Relaxed structures: Hf3ZrO8

In Hf3ZrO8, one O atom in 16 (site 2 of 8) was replaced by N, F or P. All runs used one cell of 24 atoms, in which the atoms and the lattice relaxed.

Hf3ZrO8 (Pm), relaxed in r2SCAN+rVV10:
{"group": "Pm", "cell": {"a": 5.541, "b": 3.31, "c": 6.458, "beta": 90.09}, "sites": [["Hf", "1a", 0.2523, 0, 0.6101], ["Hf", "1a", 0.7528, 0, 0.8899], ["Hf", "1b", 0.247, 0.5, 0.1096], ["O", "1a", 0.0248, 0, 0.3387], ["O", "1a", 0.1405, 0, 0.9252], ["O", "1a", 0.5243, 0, 0.1608], ["O", "1a", 0.6389, 0, 0.5768], ["O", "1b", 0.3581, 0.5, 0.4253], ["O", "1b", 0.4765, 0.5, 0.8406], ["O", "1b", 0.861, 0.5, 0.0731], ["O", "1b", 0.9774, 0.5, 0.6612], ["Zr", "1b", 0.7464, 0.5, 0.3887]]}

N substituting for O (site 2 of 8) in Hf3ZrO8 (Pm), 1 in 16, spin-polarized, relaxed in r2SCAN:
24
Lattice="-5.5873 -3.3012 0.023 5.5873 -3.3012 -0.023 -0.0268 3.3012 6.5139" pbc="T T T"
O 0.766 -3.301 0.4
O -4.842 -3.301 0.579
Hf 4.171 -3.301 0.638
Hf -1.362 -3.301 0.761
O 2.644 -1.715 1.026
O -2.943 -1.586 1.049
O -0.117 -4.817 2.247
O -0.117 -1.785 2.247
Zr 1.503 -3.301 2.387
Zr 1.384 0 2.567
O -1.909 0 2.743
O -2.071 -3.301 2.771
O 2.015 -1.703 3.717
O -3.572 -1.598 3.74
Hf -1.424 -1.665 3.982
Hf 4.163 -1.636 3.959
O 0.128 0 4.299
N 0.09 -3.301 4.501
O 2.887 0 5.406
O -2.713 0 5.551
Hf 1.339 -1.682 5.752
Hf 1.339 1.682 5.752
O -0.839 -1.637 6.047
O -0.839 1.637 6.047

N substituting for O (site 2 of 8) in Hf3ZrO8 (Pm), 1 in 16, spin-polarized, relaxed in PBEsol:
24
Lattice="-5.5651 -3.2772 0.0173 5.5651 -3.2772 -0.0173 -0.0201 3.2772 6.4967" pbc="T T T"
O 0.767 -3.277 0.404
O -4.816 -3.277 0.562
Hf 4.162 -3.277 0.661
Hf -1.357 -3.277 0.771
O 2.634 -1.687 1.029
O -2.931 -1.59 1.046
O -0.12 -4.795 2.232
O -0.12 -1.759 2.232
Zr 1.489 -3.277 2.389
Zr 1.387 0 2.545
O -1.909 0 2.74
O -2.054 -3.277 2.771
O 2.004 -1.685 3.703
O -3.561 -1.592 3.72
Hf -1.419 -1.652 3.987
Hf 4.146 -1.625 3.97
O 0.133 0 4.292
N 0.102 -3.277 4.48
O 2.886 0 5.395
O -2.681 0 5.513
Hf 1.334 -1.669 5.726
Hf 1.334 1.669 5.726
O -0.827 -1.627 6.035
O -0.827 1.627 6.035

N substituting for O (site 2 of 8) in Hf3ZrO8 (Pm), 1 in 16, spin-polarized, relaxed in r2SCAN+rVV10:
24
Lattice="-5.5763 -3.2869 0.0207 5.5763 -3.2869 -0.0207 -0.0242 3.2869 6.4977" pbc="T T T"
O 0.768 -3.287 0.4
O -4.824 -3.287 0.564
Hf 4.172 -3.287 0.653
Hf -1.359 -3.287 0.765
O 2.639 -1.698 1.028
O -2.938 -1.588 1.049
O -0.124 -4.808 2.232
O -0.124 -1.766 2.232
Zr 1.496 -3.287 2.382
Zr 1.386 0 2.551
O -1.912 0 2.741
O -2.061 -3.287 2.77
O 2.006 -1.693 3.705
O -3.57 -1.594 3.726
Hf -1.426 -1.654 3.982
Hf 4.15 -1.632 3.961
O 0.131 0 4.294
N 0.094 -3.287 4.487
O 2.89 0 5.394
O -2.691 0 5.518
Hf 1.336 -1.672 5.732
Hf 1.336 1.672 5.732
O -0.833 -1.632 6.036
O -0.833 1.632 6.036

F substituting for O (site 2 of 8) in Hf3ZrO8 (Pm), 1 in 16, relaxed in r2SCAN:
24
Lattice="-5.6243 -3.2991 -0.0749 5.6243 -3.2991 0.0749 0.0873 3.2991 6.5294" pbc="T T T"
O -4.765 -3.299 0.461
O 0.82 -3.299 0.468
Hf -1.323 -3.299 0.754
Hf 4.307 -3.299 0.764
O -2.86 -1.588 0.988
O 2.765 -1.712 1.063
O -0.169 -4.876 2.193
O -0.169 -1.722 2.193
Zr 1.498 -3.299 2.466
Zr 1.37 0 2.639
O -2.005 0 2.735
O -2.078 -3.299 2.764
O -3.638 -1.585 3.789
O 1.986 -1.714 3.864
Hf -1.457 -1.608 3.985
Hf 4.167 -1.691 4.06
F 0.034 -3.299 4.214
O 0.04 0 4.209
O -2.506 0 5.464
O 3.105 0 5.48
Hf 1.573 -1.643 5.917
Hf 1.573 1.643 5.917
O -0.61 -1.675 5.983
O -0.61 1.675 5.983

F substituting for O (site 2 of 8) in Hf3ZrO8 (Pm), 1 in 16, relaxed in PBEsol:
24
Lattice="-5.6051 -3.275 -0.0705 5.6051 -3.275 0.0705 0.0822 3.275 6.512" pbc="T T T"
O -4.75 -3.275 0.458
O 0.816 -3.275 0.47
Hf -1.321 -3.275 0.762
Hf 4.297 -3.275 0.777
O -2.859 -1.583 0.994
O 2.746 -1.692 1.064
O -0.17 -4.848 2.184
O -0.17 -1.702 2.184
Zr 1.494 -3.275 2.449
Zr 1.373 0 2.614
O -1.999 0 2.733
O -2.067 -3.275 2.766
O 1.976 -1.699 3.837
O -3.629 -1.576 3.767
Hf -1.458 -1.597 3.988
Hf 4.147 -1.678 4.059
F 0.044 -3.275 4.207
O 0.054 0 4.207
O -2.504 0 5.441
O 3.09 0 5.464
Hf 1.557 -1.628 5.886
Hf 1.557 1.628 5.886
O -0.619 -1.66 5.974
O -0.619 1.66 5.974

F substituting for O (site 2 of 8) in Hf3ZrO8 (Pm), 1 in 16, relaxed in r2SCAN+rVV10:
24
Lattice="-5.6117 -3.2848 -0.0692 5.6117 -3.2848 0.0692 0.0807 3.2848 6.5115" pbc="T T T"
O -4.758 -3.285 0.456
O 0.815 -3.285 0.465
Hf -1.325 -3.285 0.757
Hf 4.298 -3.285 0.768
O -2.863 -1.587 0.994
O 2.749 -1.698 1.063
O -0.172 -4.861 2.184
O -0.172 -1.709 2.184
Zr 1.494 -3.285 2.451
Zr 1.373 0 2.618
O -1.998 0 2.733
O -2.068 -3.285 2.765
O 1.981 -1.705 3.842
O -3.631 -1.579 3.773
Hf -1.457 -1.602 3.983
Hf 4.155 -1.683 4.052
F 0.043 -3.285 4.213
O 0.055 0 4.211
O -2.508 0 5.446
O 3.089 0 5.463
Hf 1.556 -1.634 5.887
Hf 1.556 1.634 5.887
O -0.622 -1.667 5.971
O -0.622 1.667 5.971

P substituting for O (site 2 of 8) in Hf3ZrO8 (Pm), 1 in 16, spin-polarized, relaxed in r2SCAN:
24
Lattice="-5.6814 -3.3526 0.0179 5.6814 -3.3526 -0.0179 -0.0208 3.3526 6.6027" pbc="T T T"
O 0.751 -3.353 0.397
O -4.84 -3.353 0.629
Hf 4.316 -3.353 0.666
Hf -1.372 -3.353 0.794
O 2.703 -1.798 1.043
O -2.978 -1.555 1.061
O -0.166 -4.933 2.23
O -0.166 -1.773 2.23
Zr 1.592 -3.353 2.306
O -1.973 0 2.749
Zr 1.366 0 2.662
O -2.153 -3.353 2.781
O 2.041 -1.72 3.764
O -3.641 -1.632 3.782
Hf 4.15 -1.743 4.003
Hf -1.531 -1.609 4.02
O 0.049 0 4.325
P 0.183 -3.353 4.496
O 2.911 0 5.514
O -2.677 0 5.622
Hf 1.437 -1.662 5.915
Hf 1.437 1.662 5.915
O -0.844 -1.673 6.163
O -0.844 1.673 6.163

P substituting for O (site 2 of 8) in Hf3ZrO8 (Pm), 1 in 16, spin-polarized, relaxed in PBEsol:
24
Lattice="-5.659 -3.323 0.0163 5.659 -3.323 -0.0163 -0.0189 3.323 6.5843" pbc="T T T"
O 0.749 -3.323 0.399
O -4.808 -3.323 0.617
Hf 4.315 -3.323 0.683
Hf -1.372 -3.323 0.814
O 2.704 -1.768 1.038
O -2.955 -1.555 1.054
O -0.172 -4.897 2.215
O -0.172 -1.749 2.215
Zr 1.591 -3.323 2.292
Zr 1.357 0 2.649
O -1.966 0 2.747
O -2.146 -3.323 2.794
O 2.015 -1.713 3.749
O -3.644 -1.61 3.765
Hf 4.121 -1.731 4.021
Hf -1.538 -1.592 4.037
O 0.057 0 4.323
P 0.187 -3.323 4.466
O 2.91 0 5.488
O -2.649 0 5.581
Hf 1.425 -1.646 5.888
Hf 1.425 1.646 5.888
O -0.83 -1.658 6.144
O -0.83 1.658 6.144

P substituting for O (site 2 of 8) in Hf3ZrO8 (Pm), 1 in 16, spin-polarized, relaxed in r2SCAN+rVV10:
24
Lattice="-5.6725 -3.3351 0.0199 5.6725 -3.3351 -0.0199 -0.023 3.3351 6.5847" pbc="T T T"
O 0.75 -3.335 0.398
O -4.821 -3.335 0.616
Hf 4.322 -3.335 0.681
Hf -1.375 -3.335 0.801
O 2.703 -1.78 1.039
O -2.97 -1.555 1.059
O -0.176 -4.923 2.214
O -0.176 -1.747 2.214
Zr 1.592 -3.335 2.296
Zr 1.364 0 2.647
O -2.148 -3.335 2.784
O -1.975 0 2.753
O 2.028 -1.713 3.749
O -3.645 -1.623 3.769
Hf 4.132 -1.736 4.009
Hf -1.54 -1.599 4.029
O 0.059 0 4.328
P 0.18 -3.335 4.474
O 2.912 0 5.492
O -2.662 0 5.588
Hf 1.427 -1.65 5.89
Hf 1.427 1.65 5.89
O -0.842 -1.666 6.149
O -0.842 1.666 6.149
